Relaxed structures: TaNbO5

Biaxial strain was applied to TaNbO5 in the (010) plane. Positive strain is tensile. Indices refer to the conventional cell of the ordered crystal (P2/m). The atoms and the rest of the lattice relaxed, so that the only stress is the imposed one.

TaNbO5 (P2/m), -0.5% biaxial strain in the (010) plane, relaxed in PBEsol (VASP):
{"group": "P2/m", "cell": {"a": 6.163, "b": 3.79, "c": 7.294, "beta": 90.35}, "sites": [["Nb", "2m", 0.2768, 0, 0.6224], ["O", "1c", 0, 0, 0.5], ["O", "1d", 0.5, 0, 0], ["O", "2m", 0.1091, 0, 0.8601], ["O", "2m", 0.3887, 0, 0.3618], ["O", "2n", 0.1987, 0.5, 0.1592], ["O", "2n", 0.3032, 0.5, 0.6605], ["Ta", "2m", 0.2241, 0, 0.1214]]}

TaNbO5 (P2/m), -1% biaxial strain in the (010) plane, relaxed in PBEsol (VASP):
{"group": "P2/m", "cell": {"a": 6.132, "b": 3.795, "c": 7.257, "beta": 90.35}, "sites": [["Nb", "2m", 0.277, 0, 0.6243], ["O", "1c", 0, 0, 0.5], ["O", "1d", 0.5, 0, 0], ["O", "2m", 0.109, 0, 0.8605], ["O", "2m", 0.3891, 0, 0.3622], ["O", "2n", 0.1984, 0.5, 0.1597], ["O", "2n", 0.3034, 0.5, 0.6611], ["Ta", "2m", 0.2239, 0, 0.1232]]}

TaNbO5 (P2/m), -1.5% biaxial strain in the (010) plane, relaxed in PBEsol (VASP):
{"group": "P2/m", "cell": {"a": 6.101, "b": 3.801, "c": 7.22, "beta": 90.35}, "sites": [["Nb", "2m", 0.2774, 0, 0.626], ["O", "1c", 0, 0, 0.5], ["O", "1d", 0.5, 0, 0], ["O", "2m", 0.109, 0, 0.8609], ["O", "2m", 0.3893, 0, 0.3627], ["O", "2n", 0.1982, 0.5, 0.1601], ["O", "2n", 0.3037, 0.5, 0.6617], ["Ta", "2m", 0.2236, 0, 0.1249]]}

TaNbO5 (P2/m), -1.5% biaxial strain in the (010) plane, other dimensions held, relaxed in PBEsol (VASP):
{"group": "P2/m", "cell": {"a": 6.101, "b": 3.783, "c": 7.22, "beta": 90.35}, "sites": [["Nb", "2m", 0.2776, 0, 0.6258], ["O", "1c", 0, 0, 0.5], ["O", "1d", 0.5, 0, 0], ["O", "2m", 0.1093, 0, 0.8612], ["O", "2m", 0.3891, 0, 0.363], ["O", "2n", 0.1967, 0.5, 0.1627], ["O", "2n", 0.3051, 0.5, 0.664], ["Ta", "2m", 0.2234, 0, 0.1247]]}
